Relaxed structures: Ti3NbN4

In Ti3NbN4, one Nb atom in 4 was replaced by V, Ta or Bi. All runs used one cell of 32 atoms, in which the atoms and the lattice relaxed.

Ti3NbN4 (Pm-3m), relaxed in r2SCAN+D3(BJ):
{"group": "Pm-3m", "cell": {"a": 4.268}, "sites": [["N", "1b", 0.5, 0.5, 0.5], ["N", "3d", 0, 0, 0.5], ["Nb", "1a", 0, 0, 0], ["Ti", "3c", 0, 0.5, 0.5]]}

V substituting for Nb in Ti3NbN4 (Pm-3m), 1 in 4, relaxed in r2SCAN:
{"group": "Im-3m", "cell": {"a": 8.528}, "sites": [["N", "8c", 0.25, 0.25, 0.25], ["N", "12d", 0, 0.25, 0.5], ["N", "12e", 0, 0, 0.245], ["Nb", "6b", 0, 0, 0.5], ["Ti", "24h", 0, 0.2474, 0.2474], ["V", "2a", 0, 0, 0]]}

V substituting for Nb in Ti3NbN4 (Pm-3m), 1 in 4, relaxed in PBEsol:
{"group": "Im-3m", "cell": {"a": 8.47}, "sites": [["N", "8c", 0.25, 0.25, 0.25], ["N", "12d", 0, 0.25, 0.5], ["N", "12e", 0, 0, 0.2445], ["Nb", "6b", 0, 0, 0.5], ["Ti", "24h", 0, 0.2478, 0.2478], ["V", "2a", 0, 0, 0]]}

V substituting for Nb in Ti3NbN4 (Pm-3m), 1 in 4, relaxed in r2SCAN+D3(BJ):
{"group": "Im-3m", "cell": {"a": 8.493}, "sites": [["N", "8c", 0.25, 0.25, 0.25], ["N", "12d", 0, 0.25, 0.5], ["N", "12e", 0, 0, 0.2449], ["Nb", "6b", 0, 0, 0.5], ["Ti", "24h", 0, 0.2476, 0.2476], ["V", "2a", 0, 0, 0]]}

V substituting for Nb in Ti3NbN4 (Pm-3m), 1 in 4, relaxed in HSE06:
{"group": "Im-3m", "cell": {"a": 8.475}, "sites": [["N", "8c", 0.25, 0.25, 0.25], ["N", "12d", 0, 0.25, 0.5], ["N", "12e", 0, 0, 0.2454], ["Nb", "6b", 0, 0, 0.5], ["Ti", "24h", 0, 0.2468, 0.2468], ["V", "2a", 0, 0, 0]]}

Ta substituting for Nb in Ti3NbN4 (Pm-3m), 1 in 4, relaxed in r2SCAN:
{"group": "Im-3m", "cell": {"a": 8.569}, "sites": [["N", "8c", 0.25, 0.25, 0.25], ["N", "12d", 0, 0.25, 0.5], ["N", "12e", 0, 0, 0.2473], ["Nb", "6b", 0, 0, 0.5], ["Ta", "2a", 0, 0, 0], ["Ti", "24h", 0, 0.2513, 0.2513]]}

Ta substituting for Nb in Ti3NbN4 (Pm-3m), 1 in 4, relaxed in PBEsol:
{"group": "Im-3m", "cell": {"a": 8.513}, "sites": [["N", "8c", 0.25, 0.25, 0.25], ["N", "12d", 0, 0.25, 0.5], ["N", "12e", 0, 0, 0.2481], ["Nb", "6b", 0, 0, 0.5], ["Ta", "2a", 0, 0, 0], ["Ti", "24h", 0, 0.251, 0.251]]}

Ta substituting for Nb in Ti3NbN4 (Pm-3m), 1 in 4, relaxed in r2SCAN+D3(BJ):
{"group": "Im-3m", "cell": {"a": 8.534}, "sites": [["N", "8c", 0.25, 0.25, 0.25], ["N", "12d", 0, 0.25, 0.5], ["N", "12e", 0, 0, 0.2475], ["Nb", "6b", 0, 0, 0.5], ["Ta", "2a", 0, 0, 0], ["Ti", "24h", 0, 0.2511, 0.2511]]}

Ta substituting for Nb in Ti3NbN4 (Pm-3m), 1 in 4, relaxed in HSE06:
{"group": "Im-3m", "cell": {"a": 8.518}, "sites": [["N", "8c", 0.25, 0.25, 0.25], ["N", "12d", 0, 0.25, 0.5], ["N", "12e", 0, 0, 0.2476], ["Nb", "6b", 0, 0, 0.5], ["Ta", "2a", 0, 0, 0], ["Ti", "24h", 0, 0.2519, 0.2519]]}

Bi substituting for Nb in Ti3NbN4 (Pm-3m), 1 in 4, relaxed in r2SCAN:
{"group": "Im-3m", "cell": {"a": 8.681}, "sites": [["Bi", "2a", 0, 0, 0], ["N", "8c", 0.25, 0.25, 0.25], ["N", "12d", 0, 0.25, 0.5], ["N", "12e", 0, 0, 0.2598], ["Nb", "6b", 0, 0, 0.5], ["Ti", "24h", 0, 0.2581, 0.2581]]}

Bi substituting for Nb in Ti3NbN4 (Pm-3m), 1 in 4, relaxed in PBEsol:
{"group": "Im-3m", "cell": {"a": 8.622}, "sites": [["Bi", "2a", 0, 0, 0], ["N", "8c", 0.25, 0.25, 0.25], ["N", "12d", 0, 0.25, 0.5], ["N", "12e", 0, 0, 0.2592], ["Nb", "6b", 0, 0, 0.5], ["Ti", "24h", 0, 0.2577, 0.2577]]}

Bi substituting for Nb in Ti3NbN4 (Pm-3m), 1 in 4, relaxed in r2SCAN+D3(BJ):
{"group": "Im-3m", "cell": {"a": 8.643}, "sites": [["Bi", "2a", 0, 0, 0], ["N", "8c", 0.25, 0.25, 0.25], ["N", "12d", 0, 0.25, 0.5], ["N", "12e", 0, 0, 0.2592], ["Nb", "6b", 0, 0, 0.5], ["Ti", "24h", 0, 0.2579, 0.2579]]}

Bi substituting for Nb in Ti3NbN4 (Pm-3m), 1 in 4, relaxed in HISS:
{"group": "Im-3m", "cell": {"a": 8.607}, "sites": [["Bi", "2a", 0, 0, 0], ["N", "8c", 0.25, 0.25, 0.25], ["N", "12d", 0, 0.25, 0.5], ["N", "12e", 0, 0, 0.2607], ["Nb", "6b", 0, 0, 0.5], ["Ti", "24h", 0, 0.2599, 0.2599]]}

Bi substituting for Nb in Ti3NbN4 (Pm-3m), 1 in 4, relaxed in HSE06:
{"group": "Im-3m", "cell": {"a": 8.632}, "sites": [["Bi", "2a", 0, 0, 0], ["N", "8c", 0.25, 0.25, 0.25], ["N", "12d", 0, 0.25, 0.5], ["N", "12e", 0, 0, 0.2601], ["Nb", "6b", 0, 0, 0.5], ["Ti", "24h", 0, 0.2594, 0.2594]]}
